Relaxed structures: AlGaPAs

Superlattices of AlGaPAs and AlInPAs were built with (0001) interfaces. Each has n planes of Ga and then n of In, and n was varied. Indices refer to the conventional cell of the ordered crystal (R3m). Each stands free: its atoms and lattice relaxed, so the two kinds of layer share one in-plane lattice. The two pure crystals are given unstrained, in the same structure.

Al2InGaP2As2 (R3m), 1 + 1 superlattice, relaxed in PBE:
{"group": "R3m", "cell": {"a": 4.059, "c": 39.646}, "sites": [["Al", "3a", 0, 0, 0.2513], ["Al", "3a", 0, 0, 0.7466], ["As", "3a", 0, 0, 0.4337], ["As", "3a", 0, 0, 0.9384], ["Ga", "3a", 0, 0, 0.0011], ["In", "3a", 0, 0, 0.5008], ["P", "3a", 0, 0, 0.1915], ["P", "3a", 0, 0, 0.6865]]}

Al2InGaP2As2 (R3m), 2 + 2 superlattice, relaxed in PBE:
{"group": "R3m", "cell": {"a": 4.068, "c": 79.057}, "sites": [["Al", "3a", 0, 0, 0.1222], ["Al", "3a", 0, 0, 0.3745], ["Al", "3a", 0, 0, 0.6268], ["Al", "3a", 0, 0, 0.8745], ["As", "3a", 0, 0, 0.218], ["As", "3a", 0, 0, 0.4656], ["As", "3a", 0, 0, 0.718], ["As", "3a", 0, 0, 0.9703], ["Ga", "3a", 0, 0, 0.0018], ["Ga", "3a", 0, 0, 0.7494], ["In", "3a", 0, 0, 0.2516], ["In", "3a", 0, 0, 0.4993], ["P", "3a", 0, 0, 0.0921], ["P", "3a", 0, 0, 0.3444], ["P", "3a", 0, 0, 0.5969], ["P", "3a", 0, 0, 0.8446]]}

Al2InGaP2As2 (P3m1), 3 + 3 superlattice, relaxed in PBE:
{"group": "P3m1", "cell": {"a": 4.056, "c": 39.687}, "sites": [["Al", "1a", 0, 0, 0.2466], ["Al", "1a", 0, 0, 0.7512], ["Al", "1b", "1/3", "2/3", 0.0846], ["Al", "1b", "1/3", "2/3", 0.5799], ["Al", "1c", "2/3", "1/3", 0.4086], ["Al", "1c", "2/3", "1/3", 0.9226], ["As", "1a", 0, 0, 0.4291], ["As", "1a", 0, 0, 0.9431], ["As", "1b", "1/3", "2/3", 0.2671], ["As", "1b", "1/3", "2/3", 0.7717], ["As", "1c", "2/3", "1/3", 0.1051], ["As", "1c", "2/3", "1/3", 0.6004], ["Ga", "1a", 0, 0, 0.0058], ["Ga", "1b", "1/3", "2/3", 0.3298], ["Ga", "1c", "2/3", "1/3", 0.1678], ["In", "1a", 0, 0, 0.4962], ["In", "1b", "1/3", "2/3", 0.8388], ["In", "1c", "2/3", "1/3", 0.6675], ["P", "1a", 0, 0, 0.1865], ["P", "1a", 0, 0, 0.6915], ["P", "1b", "1/3", "2/3", 0.0245], ["P", "1b", "1/3", "2/3", 0.5202], ["P", "1c", "2/3", "1/3", 0.3485], ["P", "1c", "2/3", "1/3", 0.8629]]}

AlInPAs (R3m), relaxed in PBE:
{"group": "R3m", "cell": {"a": 4.134, "c": 20.2}, "sites": [["Al", "3a", 0, 0, 0.4978], ["As", "3a", 0, 0, 0.8698], ["In", "3a", 0, 0, 0.002], ["P", "3a", 0, 0, 0.3804]]}
